BaZn2Si (P63/mmc)

This crystal was built from BaCu2Si (P63/mmc) by replacing Cu by Li, then replacing Li by Zn.

The geometry is from r2SCAN (VASP, 520 eV cutoff) under symmetry constraints. Single-point runs followed with the hybrid HSE06 (VASP). Values from PBEsol (GPAW) and the machine-learned potential PET-MAD-S 1.6 follow a separate relaxation.

Computing times, on virtual CPUs of a shared AMD EPYC server
Method | k-points | One run
r2SCAN (VASP) | 10×10×4 | not given
r2SCAN (GPAW) | 10×10×4 | 2.7 min on 8 CPUs
PBEsol (GPAW) | 10×10×4 | 2.7 min on 2 CPUs
LAK (VASP) | 10×10×4 | not given
HSE06 (VASP) | 8×8×4 | not given
PET-MAD-S 1.6 | n/a | under 1 s on 1 CPU
One run is the wall time to compute the 8-atom cell from scratch, at fixed geometry with those k-points, plus any analysis of its bands, orbitals and charges, which differs between methods. HSE06 (VASP) takes its exact exchange from every second k-point along each axis.

HSE06 tends to make a metal's bands too wide and its moments too large, so a GGA is often nearer to measurement. The density of states is a broadened average over interpolated bands, and can be 20% or more from the value at the Fermi level itself.

data_BaZn2Si
_symmetry_space_group_name_H-M 'P63/mmc'
_symmetry_Int_Tables_number 194
_cell_length_a 4.316
_cell_length_b 4.316
_cell_length_c 11.665
_cell_angle_alpha 90
_cell_angle_beta 90
_cell_angle_gamma 120
loop_
_atom_site_label
_atom_site_fract_x
_atom_site_fract_y
_atom_site_fract_z
Si1 0 0 0
Zn1 0.6667 0.3333 0.0601
Ba1 0.3333 0.6667 0.25

At 0 K, PET-MAD-S 1.6 finds no imaginary vibration in a supercell of 32 atoms.

Method | Formation energy (eV/atom) | Volume per atom (Å³) | Bulk modulus (GPa) | Density of states at E_F (states/eV per atom)
r2SCAN | −0.195 | 23.52 | n/a | 0.53
HSE06 | n/a | n/a | n/a | 0.38
PBEsol | −0.171 | 22.70 | n/a | 0.54
PET-MAD-S 1.6 | −0.233 | 23.36 | 49 | n/a

It has no band gap in r2SCAN. It has none in HSE06 either.